Magnetic moments of ZnGeCrO4 (Pnma)

The starting structure is that of LiScSiO4 (Pnma), with Sc replaced by Cr, Li replaced by Zn, and Si replaced by Ge.

Method
VASP relaxed the atoms and the lattice in PBE+U, with PBE PAW potentials (O, Cr_pv, Zn, Ge_d), a 520 eV cutoff, Gaussian smearing of 0.05 eV, U = 3.7 eV on Cr d and 2×4×5 k-points along the computed cell's own vectors. r2SCAN was run once at that geometry, with no U, from the same starting spins. Its potential for Cr has the 3p shell in the core. The spins are collinear and spin–orbit coupling is left out, so no moment has an orbital part. An atom's moment is the part within a sphere round it, so the atoms' moments needn't add up to the cell's. In a test, such moments on V to Ni lay typically 0.2 to 0.4 μB from measured ordered moments. In a test, a search of spin orders like the one below ended with antiparallel spins for three in four known antiferromagnets, and with parallel ones for seven in eight ferromagnets.

Computing times, on virtual CPUs of a shared Intel Xeon server
Method | k-points | Work | Runs | Total CPU time
PBE+U (VASP) | 2×4×5 | 1 cell of 28 atoms, relaxed | 5 | 4.2 h
r2SCAN (VASP) | 2×4×5 | 1 cell of 28 atoms, fixed geometry | 1 | 82 min
A total includes any relaxation, mostly from another method's geometry, and further runs for band edges, spin states, other properties or references, whose cells and meshes can differ.

A machine-learned potential finds that the relaxed structure, once disturbed, distorts and gains about 17 meV per atom or more. In a metal, r2SCAN tends to overstate moments. The PBE+U formation energy is against the pure elements, each relaxed by the same method but with no U on Cr. It includes the fitted corrections of Wang et al. (2021) that the Materials Project uses: −0.687 eV for each O and −1.999 eV for each Cr. In a test on known compounds, such values lay typically 0.05 eV per atom from measured enthalpies, and over 0.18 in one case of ten. It doesn't show whether the crystal is stable against other compounds.

Results
Property | Method and value
Net spin moment of the 28-atom cell | PBE+U gives 15.95 μB, r2SCAN gives 15.82 μB
Formation energy | PBE+U gives −1.934 eV/atom
Volume | PBE+U gives 12.15 Å³ per atom

In PBE+U the state given has parallel spins, and no gap or one of under 0.1 eV. Its spins started with sizes of 4 μB on Cr. The crystal was first relaxed from a start with parallel spins, and two other patterns of signs were then tried at that geometry. The first state is the one given. The nearest other had antiparallel spins that cancel, and lay within 1 meV per atom of Cr of it, above or below. So small a difference leaves the true order open. The relaxation kept the symmetry of the atoms and their starting spins. Any distortions of under 0.02 Å were then averaged out.

Structure
The crystal is orthorhombic (Pnma). Its 28-atom cell in POSCAR format:
ZnGeCrO4
1.0
10.5358 0 0
0 6.4338 0
0 0 5.0192
O Cr Zn Ge
16 4 4 4
Direct
0.3451 0.5273 0.7683
0.6549 0.4727 0.2317
0.8451 0.5273 0.7317
0.3451 0.9727 0.7683
0.1549 0.0273 0.2683
0.0966 0.25 0.7843
0.1549 0.4727 0.2683
0.6549 0.0273 0.2317
0.9034 0.75 0.2157
0.5966 0.25 0.7157
0.5659 0.75 0.7748
0.4034 0.75 0.2843
0.0659 0.75 0.7252
0.9341 0.25 0.2748
0.4341 0.25 0.2252
0.8451 0.9727 0.7317
0.7762 0.25 0.5199
0.2762 0.25 0.9801
0.2238 0.75 0.4801
0.7238 0.75 0.0199
0 0 0
0.5 0 0.5
0 0.5 0
0.5 0.5 0.5
0.9109 0.75 0.5685
0.0891 0.25 0.4315
0.4109 0.75 0.9315
0.5891 0.25 0.0685

Spin moments in μB, in the same order of atoms:
PBE+U: 0.01 0.01 0.01 0.01 0.01 −0.01 0.01 0.01 −0.01 −0.01 −0.01 −0.01 −0.01 −0.01 −0.01 0.01 3.74 3.74 3.74 3.74 0.01 0.01 0.01 0.01 0.02 0.02 0.02 0.02
r2SCAN: 0.01 0.01 0.01 0.01 0.01 0.00 0.01 0.01 0.00 0.00 0.00 0.00 0.00 0.00 0.00 0.01 3.71 3.71 3.71 3.71 0.01 0.01 0.01 0.01 0.03 0.03 0.03 0.03